Relaxed structures: Mg2Cd4SeTe5

One point defect at a time was put into Mg2Cd4SeTe5: Cd vacancy (site 3 of 4); Te vacancy (site 2 of 5). The perfect cell has 24 atoms. Its lattice was held, and the atoms relaxed.

A neutral Cd vacancy (site 3 of 4) in Mg2Cd4SeTe5 (Pmm2), 24-atom cell, spin-polarized, relaxed in r2SCAN:
23
Lattice="-4.5746 -4.5737 0 4.5746 -4.5737 0 0 4.5737 19.2809" pbc="T T T"
Te 0 -6.863 1.56
Te 0 -2.285 1.56
Cd -2.287 -2.287 3.268
Cd 2.287 -2.287 3.268
Te -2.285 -4.574 4.961
Te 2.285 -4.574 4.961
Mg 0 -4.574 6.617
Mg 0 0 6.61
Te 0 -6.865 8.226
Te 0 -2.282 8.226
Cd -2.287 -2.287 9.974
Cd 2.287 -2.287 9.974
Se -2.357 0 11.337
Se 2.357 0 11.337
Cd 0 0 12.479
Te 0 -2.326 14.191
Te 0 2.326 14.191
Cd -2.287 -2.287 15.846
Cd 2.287 -2.287 15.846
Te -2.282 0 17.574
Te 2.282 0 17.574
Mg 0 -4.574 19.203
Mg 0 0 19.21

A neutral Cd vacancy (site 3 of 4) in Mg2Cd4SeTe5 (Pmm2), 24-atom cell, spin-polarized, relaxed in PBEsol:
23
Lattice="-4.5402 -4.5394 0 4.5402 -4.5394 0 0 4.5394 19.113" pbc="T T T"
Te 0 -6.821 1.543
Te 0 -2.257 1.543
Cd -2.27 -2.27 3.234
Cd 2.27 -2.27 3.234
Te -2.267 -4.539 4.918
Te 2.267 -4.539 4.918
Mg 0 -4.539 6.592
Mg 0 0 6.582
Te 0 -6.814 8.224
Te 0 -2.264 8.224
Cd -2.27 -2.27 9.953
Cd 2.27 -2.27 9.953
Se -2.333 0 11.322
Se 2.333 0 11.322
Cd 0 0 12.513
Te 0 -2.469 13.964
Te 0 2.469 13.964
Cd -2.27 -2.27 15.619
Cd 2.27 -2.27 15.619
Te -2.245 0 17.341
Te 2.245 0 17.341
Mg 0 -4.539 18.972
Mg 0 0 19.022

A neutral Te vacancy (site 2 of 5) in Mg2Cd4SeTe5 (Pmm2), 24-atom cell, relaxed in r2SCAN:
23
Lattice="-4.5746 -4.5737 0 4.5746 -4.5737 0 0 4.5737 19.2809" pbc="T T T"
Mg -4.517 -4.551 0.038
Mg 0.057 -4.591 0.038
Te 0.163 -6.858 1.733
Te 0.118 -2.284 1.673
Cd 2.4 -2.284 3.372
Cd -2.093 -2.284 3.461
Te -2.029 -4.613 5.143
Te 2.546 -4.529 5.143
Mg 0.285 -4.685 6.794
Mg 0.285 0.116 6.794
Te -0.113 -2.284 8.189
Cd -3.1 -2.284 8.856
Cd 1.753 -2.284 10.268
Se -2.427 -0.15 11.031
Se 2.148 0.155 11.031
Cd -0.134 -4.58 12.519
Cd -0.134 0.011 12.519
Te -0.042 -2.284 14.235
Te -0.077 2.289 14.238
Cd -2.334 -2.284 15.918
Cd 2.24 -2.284 15.96
Te -2.246 -0.009 17.669
Te 2.328 0.014 17.669

A neutral Te vacancy (site 2 of 5) in Mg2Cd4SeTe5 (Pmm2), 24-atom cell, relaxed in PBEsol:
23
Lattice="-4.5402 -4.5394 0 4.5402 -4.5394 0 0 4.5394 19.113" pbc="T T T"
Mg 0.049 -4.566 0.041
Mg -4.491 -4.508 0.041
Te 0.121 -2.267 1.671
Te 0.17 -6.807 1.755
Cd 2.376 -2.267 3.364
Cd -2.058 -2.267 3.461
Te -2 -4.582 5.112
Te 2.54 -4.492 5.112
Mg 0.3 -4.728 6.781
Mg 0.3 0.193 6.781
Te -0.134 -2.267 8.093
Cd -3.024 -2.267 8.829
Cd 1.708 -2.267 10.153
Se -2.413 -0.157 10.911
Se 2.127 0.162 10.911
Cd -0.134 -4.54 12.393
Cd -0.134 0.006 12.393
Te -0.049 -2.267 14.093
Te -0.088 2.272 14.087
Cd -2.331 -2.267 15.756
Cd 2.217 -2.267 15.804
Te -2.238 -0.011 17.485
Te 2.302 0.016 17.485
